Relaxed structures: Rb2PdOSe

Shear strain was applied to Rb2PdOSe between [010] and [001]. The strain is the decrease of the right angle between them, in hundredths of a radian. Indices refer to the conventional cell of the ordered crystal (Imm2). Only the atoms relaxed in the strained cells.

Rb2PdOSe (Imm2), relaxed in HSE06 (our DFT code):
{"group": "Imm2", "cell": {"a": 3.411, "b": 9.978, "c": 7.122}, "sites": [["O", "2b", 0, 0.5, 0.2479], ["Pd", "2a", 0, 0, 0.5598], ["Rb", "4d", 0, 0.1732, 0.9573], ["Se", "2b", 0, 0.5, 0.8221]]}

Rb2PdOSe (Imm2), relaxed in BLYP (VASP):
{"group": "Imm2", "cell": {"a": 3.545, "b": 10.283, "c": 7.324}, "sites": [["O", "2b", 0, 0.5, 0.2502], ["Pd", "2a", 0, 0, 0.5606], ["Rb", "4d", 0, 0.1735, 0.9542], ["Se", "2b", 0, 0.5, 0.8252]]}

Rb2PdOSe (Imm2), relaxed in rev-vdW-DF2 (CP2K):
{"group": "Imm2", "cell": {"a": 3.463, "b": 9.88, "c": 7.086}, "sites": [["O", "2b", 0, 0.5, 0.2494], ["Pd", "2a", 0, 0, 0.5583], ["Rb", "4d", 0, 0.1774, 0.9611], ["Se", "2b", 0, 0.5, 0.8145]]}

Rb2PdOSe (Imm2), +1.8% shear strain between [010] and [001], relaxed in HSE06 (our DFT code):
{"group": "Cm", "cell": {"a": 12.156, "b": 3.411, "c": 7.123, "beta": 124.83}, "sites": [["O", "2a", 0.0022, 0.5, 0.7501], ["Pd", "2a", 0.0008, 0, 0.5606], ["Rb", "2a", 0.1719, 0, 0.1285], ["Rb", "2a", 0.3255, 0.5, 0.7834], ["Se", "2a", 0.4997, 0, 0.3218]]}

Rb2PdOSe (Imm2), +1.8% shear strain between [010] and [001], relaxed in BLYP (VASP):
{"group": "Cm", "cell": {"a": 12.519, "b": 3.545, "c": 7.326, "beta": 124.78}, "sites": [["O", "2a", 0.0026, 0.5, 0.7528], ["Pd", "2a", 0.001, 0, 0.5616], ["Rb", "2a", 0.172, 0, 0.1261], ["Rb", "2a", 0.3249, 0.5, 0.7793], ["Se", "2a", 0.4994, 0, 0.3247]]}

Rb2PdOSe (Imm2), +3.6% shear strain between [010] and [001], relaxed in HSE06 (our DFT code):
{"group": "Cm", "cell": {"a": 12.052, "b": 3.411, "c": 7.124, "beta": 124.15}, "sites": [["O", "2a", 0.0044, 0.5, 0.7521], ["Pd", "2a", 0.0016, 0, 0.5614], ["Rb", "2a", 0.1706, 0, 0.1266], ["Rb", "2a", 0.3241, 0.5, 0.7828], ["Se", "2a", 0.4993, 0, 0.3216]]}

Rb2PdOSe (Imm2), +3.6% shear strain between [010] and [001], relaxed in PBEsol (our DFT code):
{"group": "Cm", "cell": {"a": 11.857, "b": 3.399, "c": 6.992, "beta": 124.05}, "sites": [["O", "2a", 0.0048, 0.5, 0.7542], ["Pd", "2a", 0.0015, 0, 0.5606], ["Rb", "2a", 0.1723, 0, 0.1295], ["Rb", "2a", 0.3222, 0.5, 0.7823], ["Se", "2a", 0.4993, 0, 0.3178]]}

Rb2PdOSe (Imm2), +3.6% shear strain between [010] and [001], relaxed in r2SCAN (our DFT code):
{"group": "Cm", "cell": {"a": 11.974, "b": 3.425, "c": 7.089, "beta": 124.21}, "sites": [["O", "2a", 0.0045, 0.5, 0.7532], ["Pd", "2a", 0.0013, 0, 0.5601], ["Rb", "2a", 0.1719, 0, 0.129], ["Rb", "2a", 0.3229, 0.5, 0.7835], ["Se", "2a", 0.4994, 0, 0.3187]]}

Rb2PdOSe (Imm2), +3.6% shear strain between [010] and [001], relaxed in BLYP (VASP):
{"group": "Cm", "cell": {"a": 12.412, "b": 3.545, "c": 7.326, "beta": 124.09}, "sites": [["O", "2a", 0.0052, 0.5, 0.7551], ["Pd", "2a", 0.002, 0, 0.5626], ["Rb", "2a", 0.1706, 0, 0.1244], ["Rb", "2a", 0.3234, 0.5, 0.778], ["Se", "2a", 0.4988, 0, 0.3244]]}

Rb2PdOSe (Imm2), +3.6% shear strain between [010] and [001], relaxed in rev-vdW-DF2 (CP2K):
{"group": "Cm", "cell": {"a": 11.952, "b": 3.463, "c": 7.088, "beta": 124.29}, "sites": [["O", "2a", 0.0039, 0.5, 0.7529], ["Pd", "2a", 0.001, 0, 0.5594], ["Rb", "2a", 0.1751, 0, 0.1343], ["Rb", "2a", 0.3201, 0.5, 0.7834], ["Se", "2a", 0.4998, 0, 0.3145]]}

Rb2PdOSe (Imm2), +5.4% shear strain between [010] and [001], relaxed in HSE06 (our DFT code):
{"group": "Cm", "cell": {"a": 11.948, "b": 3.411, "c": 7.125, "beta": 123.46}, "sites": [["O", "2a", 0.0066, 0.5, 0.7541], ["Pd", "2a", 0.0023, 0, 0.5622], ["Rb", "2a", 0.1694, 0, 0.1246], ["Rb", "2a", 0.3228, 0.5, 0.782], ["Se", "2a", 0.4989, 0, 0.3216]]}

Rb2PdOSe (Imm2), +5.4% shear strain between [010] and [001], relaxed in PBEsol (our DFT code):
{"group": "Cm", "cell": {"a": 11.755, "b": 3.399, "c": 6.994, "beta": 123.36}, "sites": [["O", "2a", 0.0073, 0.5, 0.7563], ["Pd", "2a", 0.0022, 0, 0.5613], ["Rb", "2a", 0.1709, 0, 0.1275], ["Rb", "2a", 0.3207, 0.5, 0.7817], ["Se", "2a", 0.4988, 0, 0.3176]]}

Rb2PdOSe (Imm2), +5.4% shear strain between [010] and [001], relaxed in r2SCAN (our DFT code):
{"group": "Cm", "cell": {"a": 11.871, "b": 3.425, "c": 7.09, "beta": 123.52}, "sites": [["O", "2a", 0.0068, 0.5, 0.7552], ["Pd", "2a", 0.002, 0, 0.5608], ["Rb", "2a", 0.1706, 0, 0.1269], ["Rb", "2a", 0.3215, 0.5, 0.7829], ["Se", "2a", 0.4991, 0, 0.3187]]}

Rb2PdOSe (Imm2), +5.4% shear strain between [010] and [001], relaxed in BLYP (VASP):
{"group": "Cm", "cell": {"a": 12.304, "b": 3.545, "c": 7.328, "beta": 123.4}, "sites": [["O", "2a", 0.0078, 0.5, 0.7574], ["Pd", "2a", 0.003, 0, 0.5636], ["Rb", "2a", 0.1691, 0, 0.1228], ["Rb", "2a", 0.3219, 0.5, 0.7766], ["Se", "2a", 0.4982, 0, 0.3241]]}

Rb2PdOSe (Imm2), +5.4% shear strain between [010] and [001], relaxed in rev-vdW-DF2 (CP2K):
{"group": "Cm", "cell": {"a": 11.849, "b": 3.463, "c": 7.09, "beta": 123.6}, "sites": [["O", "2a", 0.0075, 0.5, 0.756], ["Pd", "2a", 0.0017, 0, 0.5601], ["Rb", "2a", 0.1734, 0, 0.1322], ["Rb", "2a", 0.3185, 0.5, 0.7823], ["Se", "2a", 0.4988, 0, 0.3139]]}
